Relaxed structures: TaIr5Al4

In TaIr5Al4, one Ta atom in 4 was replaced by Ti or Nb. All runs used one cell of 40 atoms, in which the atoms and the lattice relaxed.

TaIr5Al4 (P4/mmm), relaxed in r2SCAN:
{"group": "P4/mmm", "cell": {"a": 2.937, "c": 16.066}, "sites": [["Al", "2g", 0, 0, 0.2126], ["Al", "2g", 0, 0, 0.4046], ["Ir", "1d", 0.5, 0.5, 0.5], ["Ir", "2h", 0.5, 0.5, 0.1193], ["Ir", "2h", 0.5, 0.5, 0.3113], ["Ta", "1a", 0, 0, 0]]}

TaIr5Al4 (P4/mmm), relaxed in r2SCAN+D3(BJ):
{"group": "P4/mmm", "cell": {"a": 2.925, "c": 15.994}, "sites": [["Al", "2g", 0, 0, 0.2127], ["Al", "2g", 0, 0, 0.4046], ["Ir", "1d", 0.5, 0.5, 0.5], ["Ir", "2h", 0.5, 0.5, 0.1194], ["Ir", "2h", 0.5, 0.5, 0.3113], ["Ta", "1a", 0, 0, 0]]}

TaIr5Al4 (P4/mmm), relaxed in HSE06:
{"group": "P4/mmm", "cell": {"a": 2.93, "c": 16.008}, "sites": [["Al", "2g", 0, 0, 0.2126], ["Al", "2g", 0, 0, 0.4046], ["Ir", "1d", 0.5, 0.5, 0.5], ["Ir", "2h", 0.5, 0.5, 0.1201], ["Ir", "2h", 0.5, 0.5, 0.3117], ["Ta", "1a", 0, 0, 0]]}

TaIr5Al4 (P4/mmm), relaxed in HISS:
{"group": "P4/mmm", "cell": {"a": 2.921, "c": 15.927}, "sites": [["Al", "2g", 0, 0, 0.2128], ["Al", "2g", 0, 0, 0.4046], ["Ir", "1d", 0.5, 0.5, 0.5], ["Ir", "2h", 0.5, 0.5, 0.1208], ["Ir", "2h", 0.5, 0.5, 0.312], ["Ta", "1a", 0, 0, 0]]}

Ti substituting for Ta in TaIr5Al4 (P4/mmm), 1 in 4, relaxed in r2SCAN:
{"group": "I4/mmm", "cell": {"a": 5.877, "c": 32.043}, "sites": [["Al", "4e", 0, 0, 0.106], ["Al", "4e", 0, 0, 0.2021], ["Al", "4e", 0, 0, 0.2979], ["Al", "4e", 0, 0, 0.3945], ["Al", "8g", 0, 0.5, 0.106], ["Al", "8g", 0, 0.5, 0.2021], ["Ir", "8f", 0.25, 0.25, 0.25], ["Ir", "16m", 0.2493, 0.2493, 0.0589], ["Ir", "16m", 0.2499, 0.2499, 0.3446], ["Ta", "2b", 0, 0, 0.5], ["Ta", "4c", 0, 0.5, 0], ["Ti", "2a", 0, 0, 0]]}

Ti substituting for Ta in TaIr5Al4 (P4/mmm), 1 in 4, relaxed in PBEsol:
{"group": "I4/mmm", "cell": {"a": 5.861, "c": 32.018}, "sites": [["Al", "4e", 0, 0, 0.1058], ["Al", "4e", 0, 0, 0.202], ["Al", "4e", 0, 0, 0.2979], ["Al", "4e", 0, 0, 0.3947], ["Al", "8g", 0, 0.5, 0.1058], ["Al", "8g", 0, 0.5, 0.2021], ["Ir", "8f", 0.25, 0.25, 0.25], ["Ir", "16m", 0.2492, 0.2492, 0.0584], ["Ir", "16m", 0.2499, 0.2499, 0.3448], ["Ta", "2b", 0, 0, 0.5], ["Ta", "4c", 0, 0.5, 0], ["Ti", "2a", 0, 0, 0]]}

Ti substituting for Ta in TaIr5Al4 (P4/mmm), 1 in 4, relaxed in r2SCAN+D3(BJ):
{"group": "I4/mmm", "cell": {"a": 5.852, "c": 31.9}, "sites": [["Al", "4e", 0, 0, 0.106], ["Al", "4e", 0, 0, 0.2021], ["Al", "4e", 0, 0, 0.2978], ["Al", "4e", 0, 0, 0.3944], ["Al", "8g", 0, 0.5, 0.106], ["Al", "8g", 0, 0.5, 0.2021], ["Ir", "8f", 0.25, 0.25, 0.25], ["Ir", "16m", 0.2492, 0.2492, 0.0589], ["Ir", "16m", 0.2499, 0.2499, 0.3446], ["Ta", "2b", 0, 0, 0.5], ["Ta", "4c", 0, 0.5, 0], ["Ti", "2a", 0, 0, 0]]}

Ti substituting for Ta in TaIr5Al4 (P4/mmm), 1 in 4, relaxed in HSE06:
{"group": "I4/mmm", "cell": {"a": 5.863, "c": 31.93}, "sites": [["Al", "4e", 0, 0, 0.106], ["Al", "4e", 0, 0, 0.2021], ["Al", "4e", 0, 0, 0.2979], ["Al", "4e", 0, 0, 0.3943], ["Al", "8g", 0, 0.5, 0.106], ["Al", "8g", 0, 0.5, 0.2022], ["Ir", "8f", 0.25, 0.25, 0.25], ["Ir", "16m", 0.2493, 0.2493, 0.0592], ["Ir", "16m", 0.2499, 0.2499, 0.3445], ["Ta", "2b", 0, 0, 0.5], ["Ta", "4c", 0, 0.5, 0], ["Ti", "2a", 0, 0, 0]]}

Ti substituting for Ta in TaIr5Al4 (P4/mmm), 1 in 4, relaxed in HISS:
{"group": "I4/mmm", "cell": {"a": 5.849, "c": 31.728}, "sites": [["Al", "4e", 0, 0, 0.1062], ["Al", "4e", 0, 0, 0.2021], ["Al", "4e", 0, 0, 0.2978], ["Al", "4e", 0, 0, 0.3942], ["Al", "8g", 0, 0.5, 0.1061], ["Al", "8g", 0, 0.5, 0.2022], ["Ir", "8f", 0.25, 0.25, 0.25], ["Ir", "16m", 0.2491, 0.2491, 0.0594], ["Ir", "16m", 0.2499, 0.2499, 0.3443], ["Ta", "2b", 0, 0, 0.5], ["Ta", "4c", 0, 0.5, 0], ["Ti", "2a", 0, 0, 0]]}

Nb substituting for Ta in TaIr5Al4 (P4/mmm), 1 in 4, relaxed in r2SCAN:
{"group": "I4/mmm", "cell": {"a": 5.876, "c": 32.124}, "sites": [["Al", "4e", 0, 0, 0.1062], ["Al", "4e", 0, 0, 0.2023], ["Al", "4e", 0, 0, 0.2977], ["Al", "4e", 0, 0, 0.3937], ["Al", "8g", 0, 0.5, 0.1063], ["Al", "8g", 0, 0.5, 0.2023], ["Ir", "8f", 0.25, 0.25, 0.25], ["Ir", "16m", 0.2496, 0.2496, 0.4403], ["Ir", "16m", 0.25, 0.25, 0.1557], ["Nb", "2a", 0, 0, 0], ["Ta", "2b", 0, 0, 0.5], ["Ta", "4c", 0, 0.5, 0]]}

Nb substituting for Ta in TaIr5Al4 (P4/mmm), 1 in 4, relaxed in PBEsol:
{"group": "I4/mmm", "cell": {"a": 5.86, "c": 32.098}, "sites": [["Al", "4e", 0, 0, 0.106], ["Al", "4e", 0, 0, 0.2022], ["Al", "4e", 0, 0, 0.2978], ["Al", "4e", 0, 0, 0.3938], ["Al", "8g", 0, 0.5, 0.1061], ["Al", "8g", 0, 0.5, 0.2022], ["Ir", "8f", 0.25, 0.25, 0.25], ["Ir", "16m", 0.2497, 0.2497, 0.4408], ["Ir", "16m", 0.25, 0.25, 0.1555], ["Nb", "2a", 0, 0, 0], ["Ta", "2b", 0, 0, 0.5], ["Ta", "4c", 0, 0.5, 0]]}

Nb substituting for Ta in TaIr5Al4 (P4/mmm), 1 in 4, relaxed in r2SCAN+D3(BJ):
{"group": "I4/mmm", "cell": {"a": 5.852, "c": 31.981}, "sites": [["Al", "4e", 0, 0, 0.1063], ["Al", "4e", 0, 0, 0.2023], ["Al", "4e", 0, 0, 0.2977], ["Al", "4e", 0, 0, 0.3936], ["Al", "8g", 0, 0.5, 0.1064], ["Al", "8g", 0, 0.5, 0.2023], ["Ir", "8f", 0.25, 0.25, 0.25], ["Ir", "16m", 0.2497, 0.2497, 0.4402], ["Ir", "16m", 0.25, 0.25, 0.1557], ["Nb", "2a", 0, 0, 0], ["Ta", "2b", 0, 0, 0.5], ["Ta", "4c", 0, 0.5, 0]]}

Nb substituting for Ta in TaIr5Al4 (P4/mmm), 1 in 4, relaxed in HSE06:
{"group": "I4/mmm", "cell": {"a": 5.862, "c": 32.005}, "sites": [["Al", "4e", 0, 0, 0.1062], ["Al", "4e", 0, 0, 0.2023], ["Al", "4e", 0, 0, 0.2977], ["Al", "4e", 0, 0, 0.3937], ["Al", "8g", 0, 0.5, 0.1063], ["Al", "8g", 0, 0.5, 0.2023], ["Ir", "8f", 0.25, 0.25, 0.25], ["Ir", "16m", 0.2498, 0.2498, 0.4399], ["Ir", "16m", 0.25, 0.25, 0.1559], ["Nb", "2a", 0, 0, 0], ["Ta", "2b", 0, 0, 0.5], ["Ta", "4c", 0, 0.5, 0]]}

Nb substituting for Ta in TaIr5Al4 (P4/mmm), 1 in 4, relaxed in HISS:
{"group": "I4/mmm", "cell": {"a": 5.844, "c": 31.837}, "sites": [["Al", "4e", 0, 0, 0.1063], ["Al", "4e", 0, 0, 0.2023], ["Al", "4e", 0, 0, 0.2977], ["Al", "4e", 0, 0, 0.3936], ["Al", "8g", 0, 0.5, 0.1064], ["Al", "8g", 0, 0.5, 0.2023], ["Ir", "8f", 0.25, 0.25, 0.25], ["Ir", "16m", 0.2497, 0.2497, 0.4395], ["Ir", "16m", 0.25, 0.25, 0.156], ["Nb", "2a", 0, 0, 0], ["Ta", "2b", 0, 0, 0.5], ["Ta", "4c", 0, 0.5, 0]]}
